Relaxed structures: LaY3Zn3Ga

The Y and La atoms of LaY3Zn3Ga were arranged in different patterns on the sites that they share. All patterns used one cell of 16 atoms with 8 of these sites, and the atoms and the lattice relaxed.

LaY3Zn3Ga (R3m), R3m order with 50% unlike pairs, relaxed in r2SCAN:
{"group": "R3m", "cell": {"a": 5.106, "c": 25.191}, "sites": [["Ga", "3a", 0, 0, 0.4981], ["La", "3a", 0, 0, 0.6254], ["Y", "3a", 0, 0, 0.1246], ["Y", "3a", 0, 0, 0.3762], ["Y", "3a", 0, 0, 0.8736], ["Zn", "3a", 0, 0, 0.0032], ["Zn", "3a", 0, 0, 0.2491], ["Zn", "3a", 0, 0, 0.7499]]}

LaY3Zn3Ga (R3m), R3m order with 50% unlike pairs, relaxed in PBEsol:
{"group": "R3m", "cell": {"a": 5.035, "c": 24.858}, "sites": [["Ga", "3a", 0, 0, 0.5018], ["La", "3a", 0, 0, 0.3745], ["Y", "3a", 0, 0, 0.126], ["Y", "3a", 0, 0, 0.6244], ["Y", "3a", 0, 0, 0.8754], ["Zn", "3a", 0, 0, 0.2496], ["Zn", "3a", 0, 0, 0.7515], ["Zn", "3a", 0, 0, 0.9969]]}

LaY3Zn3Ga (R-3m), R-3m order with 50% unlike pairs, relaxed in PBEsol:
{"group": "R-3m", "cell": {"a": 5.057, "c": 49.387}, "sites": [["Ga", "6c", 0, 0, 0.2508], ["La", "6c", 0, 0, 0.4367], ["Y", "6c", 0, 0, 0.0613], ["Y", "6c", 0, 0, 0.1869], ["Y", "6c", 0, 0, 0.3119], ["Zn", "3a", 0, 0, 0], ["Zn", "3b", 0, 0, 0.5], ["Zn", "6c", 0, 0, 0.1262], ["Zn", "6c", 0, 0, 0.3725]]}

LaY3Zn3Ga (R-3m), R-3m order with 25% unlike pairs, relaxed in r2SCAN:
{"group": "R-3m", "cell": {"a": 5.108, "c": 50.363}, "sites": [["Ga", "3a", 0, 0, 0], ["Ga", "3b", 0, 0, 0.5], ["La", "6c", 0, 0, 0.1886], ["Y", "6c", 0, 0, 0.0613], ["Y", "6c", 0, 0, 0.3134], ["Y", "6c", 0, 0, 0.4362], ["Zn", "6c", 0, 0, 0.1206], ["Zn", "6c", 0, 0, 0.2525], ["Zn", "6c", 0, 0, 0.3755]]}

LaY3Zn3Ga (R-3m), R-3m order with 25% unlike pairs, relaxed in PBEsol:
{"group": "R-3m", "cell": {"a": 5.039, "c": 49.601}, "sites": [["Ga", "3a", 0, 0, 0], ["Ga", "3b", 0, 0, 0.5], ["La", "6c", 0, 0, 0.3116], ["Y", "6c", 0, 0, 0.0636], ["Y", "6c", 0, 0, 0.1867], ["Y", "6c", 0, 0, 0.4387], ["Zn", "6c", 0, 0, 0.1247], ["Zn", "6c", 0, 0, 0.2475], ["Zn", "6c", 0, 0, 0.3787]]}

LaY3Zn3Ga (R3m), R3m order with 25% unlike pairs, relaxed in r2SCAN:
{"group": "R3m", "cell": {"a": 5.099, "c": 50.436}, "sites": [["Ga", "3a", 0, 0, 0.2522], ["Ga", "3a", 0, 0, 0.7484], ["La", "3a", 0, 0, 0.4381], ["La", "3a", 0, 0, 0.815], ["Y", "3a", 0, 0, 0.0621], ["Y", "3a", 0, 0, 0.1909], ["Y", "3a", 0, 0, 0.3133], ["Y", "3a", 0, 0, 0.5654], ["Y", "3a", 0, 0, 0.6878], ["Y", "3a", 0, 0, 0.9397], ["Zn", "3a", 0, 0, 0.0007], ["Zn", "3a", 0, 0, 0.1276], ["Zn", "3a", 0, 0, 0.3731], ["Zn", "3a", 0, 0, 0.5055], ["Zn", "3a", 0, 0, 0.6277], ["Zn", "3a", 0, 0, 0.8777]]}

LaY3Zn3Ga (R3m), R3m order with 25% unlike pairs, relaxed in PBEsol:
{"group": "R3m", "cell": {"a": 5.032, "c": 49.707}, "sites": [["Ga", "3a", 0, 0, 0.2513], ["Ga", "3a", 0, 0, 0.7479], ["La", "3a", 0, 0, 0.1853], ["La", "3a", 0, 0, 0.5614], ["Y", "3a", 0, 0, 0.0603], ["Y", "3a", 0, 0, 0.3122], ["Y", "3a", 0, 0, 0.4347], ["Y", "3a", 0, 0, 0.6866], ["Y", "3a", 0, 0, 0.8095], ["Y", "3a", 0, 0, 0.9376], ["Zn", "3a", 0, 0, 0.1222], ["Zn", "3a", 0, 0, 0.3726], ["Zn", "3a", 0, 0, 0.4947], ["Zn", "3a", 0, 0, 0.6263], ["Zn", "3a", 0, 0, 0.873], ["Zn", "3a", 0, 0, 0.9992]]}
